Relaxed structures: ZnSb2O6

One point defect at a time was put into ZnSb2O6: O vacancy (site 2 of 2); Zn vacancy. The perfect cell has 36 atoms. Its lattice was held, and the atoms relaxed.

A neutral O vacancy (site 2 of 2) in ZnSb2O6 (P42/mnm), 36-atom cell, relaxed in PBEsol (VASP):
{"group": "Imm2", "cell": {"a": 6.639, "b": 18.683, "c": 6.639}, "sites": [["O", "2a", 0, 0, 0.6907], ["O", "2b", 0, 0.5, 0.3128], ["O", "2b", 0, 0.5, 0.6927], ["O", "4d", 0, 0.1612, 0.6958], ["O", "4d", 0, 0.1664, 0.2993], ["O", "4d", 0, 0.3354, 0.6973], ["O", "4d", 0, 0.3369, 0.303], ["O", "8e", 0.1902, 0.2498, 0.9971], ["O", "8e", 0.1961, 0.4142, 0.999], ["O", "8e", 0.1962, 0.0844, 0.0114], ["Sb", "4d", 0, 0.0823, 0.4904], ["Sb", "4d", 0, 0.166, 0.9978], ["Sb", "4d", 0, 0.3336, 0.9997], ["Sb", "4d", 0, 0.4164, 0.5029], ["Zn", "2a", 0, 0, 0.9845], ["Zn", "2b", 0, 0.5, 0.0038], ["Zn", "4d", 0, 0.2497, 0.5017]]}

A neutral Zn vacancy in ZnSb2O6 (P42/mnm), 36-atom cell, spin-polarized, relaxed in PBEsol (VASP):
{"group": "Immm", "cell": {"a": 6.639, "b": 6.639, "c": 18.683}, "sites": [["O", "4g", 0, 0.3109, 0], ["O", "4h", 0, 0.3093, 0.5], ["O", "8l", 0, 0.3006, 0.3347], ["O", "8l", 0, 0.303, 0.1636], ["O", "8m", 0.1892, 0, 0.2484], ["O", "8m", 0.1968, 0, 0.4132], ["O", "8m", 0.2039, 0, 0.0865], ["Sb", "4i", 0, 0, 0.1621], ["Sb", "4i", 0, 0, 0.3323], ["Sb", "4j", 0, 0.5, 0.0829], ["Sb", "4j", 0, 0.5, 0.4159], ["Zn", "2c", 0, 0, 0.5], ["Zn", "4j", 0, 0.5, 0.2497]]}
